GaSi3Sn4Bi4 (Cm)

This crystal was derived from GaSnBi (I4mm) by replacing 75% of the Ga by Si in an ordered pattern.

PBEsol: plane-wave DFT (our DFT code), gave the structure
HSE06: hybrid DFT (our DFT code), relaxed for itself
r2SCAN: meta-GGA DFT (our DFT code), relaxed for itself

Computing times, on virtual CPUs of a shared AMD EPYC server
Method | k-points | One run
PBEsol (our DFT code) | 7×6×6 | 3.4 min on 1 CPU
MS-B86bl (VASP) | 7×6×6 | not given
r2SCAN (our DFT code) | 7×6×6 | 88 s on 2 CPUs
HSE06 (our DFT code) | 7×6×6 | 2 min on 16 CPUs
One run is the wall time to compute the 12-atom cell from scratch, at fixed geometry with those k-points, plus any analysis of its bands, orbitals and charges, which differs between methods.

PBEsol: This metal's shear constants change too much with the k-mesh or smearing to give. HSE06 tends to make a metal's bands too wide and its moments too large, so a GGA is often nearer to measurement. The density of states is a broadened average over interpolated bands, and can be 20% or more from the value at the Fermi level itself.

Property | PBEsol | HSE06 | r2SCAN
Formation energy (eV/atom) | 0.203 | 0.341 | 0.387
Volume per atom (Å³) | 24.50 | 25.78 | 26.72
Bulk modulus (GPa) | 47 | n/a | n/a
Density of states within 0.4 eV of E_F (states/eV per atom) | 0.52 | 0.39 | 0.40

It has no band gap in PBEsol. It has none in HSE06 either. The machine-learned potential SevenNet-l3i5 has no result, as it relaxes the crystal to another structure.

In PBEsol it is unstable against its elements.

data_GaSi3Sn4Bi4
_symmetry_space_group_name_H-M 'Cm'
_symmetry_Int_Tables_number 8
_cell_length_a 10.054
_cell_length_b 10.09
_cell_length_c 6.321
_cell_angle_alpha 90
_cell_angle_beta 113.5
_cell_angle_gamma 90
loop_
_atom_site_label
_atom_site_fract_x
_atom_site_fract_y
_atom_site_fract_z
Si1 0.9965 0 0.99
Si2 0.2485 0.2515 0.9956
Ga1 0.5027 0 0.0095
Sn1 0.0655 0.2407 0.2615
Sn2 0.8241 0 0.2625
Sn3 0.3069 0 0.2643
Bi1 0.1731 0 0.703
Bi2 0.4257 0.2537 0.7014
Bi3 0.6793 0 0.7017